Relaxed structures: VMoO5

In VMoO5, one Mo atom in 4 was replaced by Na or Au. All runs used one cell of 28 atoms, in which the atoms and the lattice relaxed.

Na substituting for Mo in VMoO5 (P4/n), 1 in 4, spin-polarized, relaxed in PBEsol:
{"group": "I-4", "cell": {"a": 9.581, "c": 8.053}, "sites": [["Mo", "2c", 0, 0.5, 0.25], ["Mo", "4e", 0, 0, 0.2502], ["Na", "2d", 0, 0.5, 0.75], ["O", "8g", 0.1034, 0.8885, 0.1259], ["O", "8g", 0.1069, 0.1081, 0.3745], ["O", "8g", 0.108, 0.3886, 0.3676], ["O", "8g", 0.1244, 0.3721, 0.9164], ["O", "8g", 0.236, 0.2639, 0.6287], ["V", "8g", 0.2453, 0.2544, 0.9273]]}

Au substituting for Mo in VMoO5 (P4/n), 1 in 4, spin-polarized, relaxed in PBEsol:
28
Lattice="-6.6177 -0.1187 -4.5001 6.4897 0.0091 -4.3252 -0.1278 -6.5861 -4.4876" pbc="T T T"
Mo -0.272 -6.693 -13.286
V -0.288 -3.367 -10.333
O -3.514 -6.574 -10.129
O -0.288 -5.274 -9.913
O 1.694 -3.567 -9.756
Mo 3.121 -3.339 -8.774
O -5.338 -6.419 -7.976
O 1.26 -6.497 -7.82
O -3.286 -4.883 -7.777
O 3.317 -4.822 -7.818
O 2.89 -1.889 -7.812
O -1.505 -0.297 -7.696
O -0.275 -3.382 -7.614
V -3.445 -6.506 -7.515
O -3.459 -1.881 -7.383
V -0.089 -3.397 -6.03
O 1.59 -3.688 -5.85
O 3.146 -0.086 -5.749
O 4.73 -3.087 -5.616
O -0.469 -5.223 -5.539
O -6.408 -1.538 -5.482
O 0.204 -1.52 -5.499
O -1.889 -3.095 -5.401
Mo 0.008 -0.12 -4.426
Au 2.561 -2.927 -4.331
O -1.45 -0.318 -3.462
O 0.078 -3.236 -3.121
V 3.243 -0.073 -2.728
